Relaxed structures: In2GaAs3

Films of In2GaAs3 with (100) faces were cut to different thicknesses. Each has the bulk's composition, and bare surfaces. Indices refer to the conventional cell of the ordered crystal (Imm2). On the cubic axes of the simpler crystal in which Ga and In aren't told apart, (100) is of the type {110}. The in-plane lattice was held at the bulk's, and all atoms relaxed.

In2GaAs3 (Imm2), relaxed in PBEsol (GPAW):
{"group": "Imm2", "cell": {"a": 4.202, "b": 12.614, "c": 5.953}, "sites": [["As", "2a", 0, 0, 0.0227], ["As", "4d", 0, 0.34, 0.988], ["Ga", "2b", 0, 0.5, 0.7509], ["In", "4d", 0, 0.1642, 0.7502]]}

The (100) surface of In2GaAs3 (Imm2), 4.2 Å film, relaxed in PBEsol (GPAW):
12
Lattice="12.6142 0 0 0 5.9532 0 0 0 15.1002" pbc="T T F"
As 1.987 2.686 6.238
As 10.627 2.686 6.238
As 6.307 2.883 6.207
In 4.206 1.721 7.246
In 8.408 1.721 7.246
Ga 0 1.698 7.277
Ga 6.307 4.674 7.823
In 2.101 4.698 7.855
In 10.513 4.698 7.855
As 4.32 5.663 8.863
As 8.294 5.663 8.863
As 0 5.859 8.893

The (100) surface of In2GaAs3 (Imm2), 6.3 Å film, relaxed in PBEsol (GPAW):
18
Lattice="12.6142 0 0 0 5.9532 0 0 0 17.2004" pbc="T T F"
As 1.978 2.947 6.219
As 10.636 2.947 6.219
As 6.307 3.144 6.317
Ga 0 1.715 6.935
In 4.187 1.706 6.867
In 8.427 1.706 6.867
In 2.08 4.179 8.6
Ga 6.307 4.173 8.6
In 10.534 4.179 8.6
As 4.286 5.668 8.6
As 8.328 5.668 8.6
As 0 5.848 8.6
Ga 0 1.715 10.266
In 4.187 1.706 10.334
In 8.427 1.706 10.334
As 6.307 3.144 10.884
As 1.978 2.947 10.982
As 10.636 2.947 10.982

The (100) surface of In2GaAs3 (Imm2), 8.4 Å film, relaxed in PBEsol (GPAW):
24
Lattice="12.6142 0 0 0 5.9532 0 0 0 19.3007" pbc="T T F"
As 1.969 2.928 6.199
As 10.645 2.928 6.199
As 6.307 3.14 6.275
In 4.188 1.78 6.987
In 8.427 1.78 6.987
Ga 0 1.769 7.064
In 2.073 4.304 8.456
Ga 6.307 4.31 8.45
In 10.541 4.304 8.456
As 4.286 5.738 8.652
As 8.328 5.738 8.652
As 0 5.931 8.728
As 2.021 2.761 10.649
As 10.593 2.761 10.649
As 6.307 2.955 10.573
In 4.234 1.327 10.844
In 8.38 1.327 10.844
Ga 0 1.333 10.85
Ga 6.307 4.746 12.237
In 2.119 4.756 12.313
In 10.495 4.756 12.313
As 0 0.164 13.026
As 4.338 5.905 13.102
As 8.276 5.905 13.102
